Magnetic moments of AgVF5 (Pnma)

The starting structure is that of LiVF5 (Pnma), with Li replaced by Ag.

VASP relaxed the atoms and the lattice in PBE+U, with PBE PAW potentials (F, V_pv, Ag), a 520 eV cutoff, Gaussian smearing of 0.05 eV, U = 3.25 eV on V d and 4×3×3 k-points along the computed cell's own vectors. r2SCAN was run once at that geometry, with no U, from the same starting spins. The spins are collinear and spin–orbit coupling is left out, so no moment has an orbital part. An atom's moment is the part within a sphere round it, so the atoms' moments needn't add up to the cell's. In a test, such moments on V to Ni lay typically 0.2 to 0.4 μB from measured ordered moments. In a test, a search of spin orders like the one below ended with antiparallel spins for three in four known antiferromagnets, and with parallel ones for seven in eight ferromagnets.

Computing times, on virtual CPUs of a shared server
Method | k-points | Work | Runs | Total CPU time
PBE+U (VASP) | 4×3×3 | 1 cell of 28 atoms, relaxed | 6 | 7.8 h
r2SCAN (VASP) | 4×3×3 | 1 cell of 28 atoms, fixed geometry | 1 | 2.8 h
A total includes any relaxation, mostly from another method's geometry, and further runs for band edges, spin states, other properties or references, whose cells and meshes can differ.

A machine-learned potential finds that the relaxed structure, once disturbed, distorts and gains about 7 meV per atom or more. The atoms moved far, or the cell changed much in shape, as it relaxed. So its bonds may not be those of the starting structure. The PBE+U formation energy is against the pure elements, each relaxed by the same method but with no U on V. It includes the fitted corrections of Wang et al. (2021) that the Materials Project uses: −0.462 eV for each F and −1.700 eV for each V. In a test on known compounds, such values lay typically 0.05 eV per atom from measured enthalpies, and over 0.18 in one case of ten. It doesn't show whether the crystal is stable against other compounds.

The crystal is orthorhombic (Pnma). Its 28-atom cell in POSCAR format:
AgVF5
1.0
5.8669 0 0
0 8.3486 0
0 0 9.276
F V Ag
20 4 4
Direct
0.0172 0.25 0.0166
0.9048 0.75 0.4347
0.9302 0.25 0.2939
0.7709 0.9661 0.6348
0.7709 0.5339 0.6348
0.7291 0.0339 0.1348
0.7291 0.4661 0.1348
0.5698 0.75 0.7939
0.5952 0.25 0.9347
0.4828 0.75 0.5166
0.5172 0.25 0.4834
0.4048 0.75 0.0653
0.4302 0.25 0.2061
0.2709 0.5339 0.8652
0.2709 0.9661 0.8652
0.2291 0.0339 0.3652
0.2291 0.4661 0.3652
0.0698 0.75 0.7061
0.0952 0.25 0.5653
0.9828 0.75 0.9834
0.7551 0.75 0.6163
0.7449 0.25 0.1163
0.2551 0.75 0.8837
0.2449 0.25 0.3837
0.7294 0.25 0.6955
0.7706 0.75 0.1955
0.2294 0.25 0.8045
0.2706 0.75 0.3045

Spin moments in μB, in the same order of atoms:
PBE+U: 0.01 0.00 0.00 −0.03 −0.03 −0.03 −0.03 0.00 0.00 0.01 −0.01 0.00 0.00 0.03 0.03 0.03 0.03 0.00 0.00 −0.01 1.00 1.00 −1.00 −1.00 0.00 0.00 0.00 0.00
r2SCAN: 0.01 0.01 0.00 −0.03 −0.03 −0.03 −0.03 0.00 0.01 0.01 −0.01 −0.01 0.00 0.03 0.03 0.03 0.03 0.00 −0.01 −0.01 0.97 0.97 −0.97 −0.97 −0.01 −0.01 0.01 0.01

Property | Method and value
Net spin moment of the 28-atom cell | PBE+U gives 0.00 μB, r2SCAN gives 0.00 μB
Formation energy | PBE+U gives −2.547 eV/atom
Volume | PBE+U gives 16.23 Å³ per atom

In PBE+U the state given has antiparallel spins that cancel, and a gap at the computed k-points. Its spins started with sizes of 3 μB on V. The crystal was first relaxed from a start with parallel spins, and two other patterns of signs were then tried at that geometry. The lower lay 2 meV per atom of V below the first state, so it was relaxed in its turn and is the one given. The first had parallel spins, with a net moment of 4.00 μB for this cell. So small a difference leaves the true order open. The relaxation kept the symmetry of the atoms and their starting spins. Any distortions of under 0.02 Å were then averaged out.